Crystal record: KBr2Cl (R-3m)

This crystal was built from KBr3 (R-3m) by replacing 33.3% of the Br by Cl in an ordered pattern.

Method
We optimised the atoms and lattice with plane-wave HSE06 in our DFT code, keeping the symmetry. We then ran mTASK (VASP) on the result. For comparison we relaxed it with r2SCAN (our DFT code) and the machine-learned potential PET-OMAD-S.

Computing times, on virtual CPUs of a shared Intel Xeon server
Method | k-points | One run
HSE06 (our DFT code) | 7×7×7 | 48 s on 4 CPUs
HSE06 (VASP) | 3×3×3 | not given
r2SCAN (our DFT code) | 7×7×7 | 46 s on 1 CPU
mTASK (VASP) | 7×7×7 | not given
rSCAN (GPAW) | 7×7×7 | not given
r2SCANh (VASP) | 3×3×3 | not given
PET-OMAD-S | n/a | under 1 s on 1 CPU
One run is the wall time to compute the 4-atom cell from scratch, at fixed geometry with those k-points, plus any analysis of its bands, orbitals and charges, which differs between methods. Semilocal runs correct the energies, forces and stresses of HSE06 (VASP) and r2SCANh (VASP) for a coarse k-mesh, and a single run's time leaves them out.

The formation energy's elemental references include the Br2 molecule. mTASK is a more strongly nonlocal form of the meta-GGA TASK, made for the gaps of low-dimensional materials.

Structure
The crystal is trigonal (R-3m). Its primitive cell in extended XYZ format, in Å:
4
Lattice="5.369 0 0 -2.6845 -4.6497 0 0 3.0998 -7.5035" pbc="T T T"
K 0 0 0
Cl 2.685 1.55 -3.752
Br 2.685 1.55 -6.171
Br 0 -3.1 -1.333

K has 6 Br at 3.37 Å.

Properties
Method | Band gap (eV) | Formation energy (eV/atom) | Volume per atom (Å³) | Harmonic-mean electron mass (m_e)
HSE06 | 3.28 | −0.943 | 46.83 | n/a
r2SCAN | 2.29 | −1.062 | 45.94 | 0.976
PET-OMAD-S | n/a | −0.974 | 44.52 | n/a
mTASK | 3.25 | n/a | n/a | 1.646

In HSE06 the gap is indirect; the valence edge is mainly Br p and Cl p. The cohesive energies that follow leave out zero-point motion and spin-orbit coupling. Auxiliary-field quantum Monte Carlo (AFQMC, in our DFT code with VASP) gives a cohesive energy of 2.13 ± 0.05 eV/atom at the HSE06 geometry, while PBEsol gives 2.32, r2SCAN gives 2.17, Hartree-Fock gives 1.13 and the RPA on Hartree-Fock's orbitals gives 1.92.

Stability
At 0 K, HSE06 finds no imaginary vibration at the zone centre, though PBEsol in our DFT code finds almost no stiffness against one strain. Its HSE06 energy of mixing from KBr3 and KCl3 in the R-3m structure is +74 meV/atom.